Crystal record: NaScZr2O6 (I-42m)

This crystal was built from NaScTi2O6 (I-42m; itself made from SrTiO3 by substitution) by replacing Ti by Zr.

Method
PBE: plane-wave DFT (VASP), gave the structure
SevenNet-l3i5: machine-learned potential, relaxed for itself

Computing times, on virtual CPUs of a shared server
Method | k-points | One run
PBE (VASP) | 6×6×6 | 3.4 min on 1 CPU
SevenNet-l3i5 | n/a | under 1 s on 1 CPU
One run is the wall time to compute the 10-atom cell from scratch, at fixed geometry with those k-points, plus any analysis of its bands, orbitals and charges, which differs between methods.

A machine-learned potential finds that this structure, once disturbed, distorts and gains at least 137 meV per atom.

Structure
data_NaScZr2O6
_symmetry_space_group_name_H-M 'I-42m'
_symmetry_Int_Tables_number 121
_cell_length_a 5.566
_cell_length_b 5.566
_cell_length_c 8.288
_cell_angle_alpha 90
_cell_angle_beta 90
_cell_angle_gamma 90
loop_
_atom_site_label
_atom_site_fract_x
_atom_site_fract_y
_atom_site_fract_z
O1 0.3334 0.3334 0.2055
O2 0 0.5 0
Na1 0 0 0
Sc1 0 0 0.5
Zr1 0 0.5 0.25

Sc has 4 O at 2.15 Å.

Stability
At 0 K, SevenNet-l3i5 finds it unstable, with imaginary vibration at the zone centre (down to 226i cm⁻¹).

Properties
Band gap (eV): PBE gives 3.04
Formation energy (eV/atom): PBE gives −3.044, SevenNet-l3i5 gives −2.973
Volume per atom (Å³): PBE gives 12.84, SevenNet-l3i5 gives 12.99
Harmonic-mean hole mass (m_e): PBE gives 1.30

In PBE the gap is indirect; the valence edge is mainly O p; the conduction edge is mainly Sc d and Zr d.